Relaxed structures: MgFe2O3

In MgFe2O3, a fraction x of the Mg atoms was replaced by Ca. Every composition used one cell of 12 atoms with 2 of these sites, and the atoms and the lattice relaxed.

MgFe2O3 (Immm), spin-polarized, relaxed in PBEsol:
{"group": "Immm", "cell": {"a": 2.958, "b": 4.168, "c": 9.2}, "sites": [["Fe", "4i", 0, 0, 0.326], ["Mg", "2a", 0, 0, 0], ["O", "2d", 0, 0.5, 0], ["O", "4j", 0, 0.5, 0.3429]]}

CaMgFe4O6 (C2/m), spin-polarized, relaxed in r2SCAN:
{"group": "C2/m", "cell": {"a": 5.359, "b": 9.297, "c": 5.28, "beta": 108.32}, "sites": [["Ca", "2a", 0, 0, 0], ["Fe", "4g", 0, 0.3293, 0], ["Fe", "4h", 0, 0.1691, 0.5], ["Mg", "2d", 0, 0.5, 0.5], ["O", "4i", 0.2459, 0, 0.7172], ["O", "8j", 0.2174, 0.3317, 0.7442]]}

CaMgFe4O6 (C2/m), spin-polarized, relaxed in HSE06:
{"group": "C2/m", "cell": {"a": 5.395, "b": 9.333, "c": 5.312, "beta": 108.43}, "sites": [["Ca", "2d", 0, 0.5, 0.5], ["Fe", "4g", 0, 0.332, 0], ["Fe", "4h", 0, 0.1688, 0.5], ["Mg", "2a", 0, 0, 0], ["O", "4i", 0.2452, 0.5, 0.218], ["O", "8j", 0.2164, 0.1684, 0.2464]]}

CaFe2O3 (Immm), spin-polarized, relaxed in PBEsol:
{"group": "Immm", "cell": {"a": 3.099, "b": 4.5, "c": 9.216}, "sites": [["Ca", "2b", 0, 0.5, 0.5], ["Fe", "4j", 0, 0.5, 0.1677], ["O", "2c", 0, 0, 0.5], ["O", "4i", 0, 0, 0.1817]]}

CaFe2O3 (Immm), spin-polarized, relaxed in r2SCAN:
{"group": "Immm", "cell": {"a": 3.128, "b": 4.586, "c": 9.279}, "sites": [["Ca", "2b", 0, 0.5, 0.5], ["Fe", "4j", 0, 0.5, 0.1688], ["O", "2c", 0, 0, 0.5], ["O", "4i", 0, 0, 0.1844]]}

CaFe2O3 (Immm), spin-polarized, relaxed in HSE06:
{"group": "Immm", "cell": {"a": 3.155, "b": 4.61, "c": 9.3}, "sites": [["Ca", "2b", 0, 0.5, 0.5], ["Fe", "4j", 0, 0.5, 0.1689], ["O", "2c", 0, 0, 0.5], ["O", "4i", 0, 0, 0.184]]}
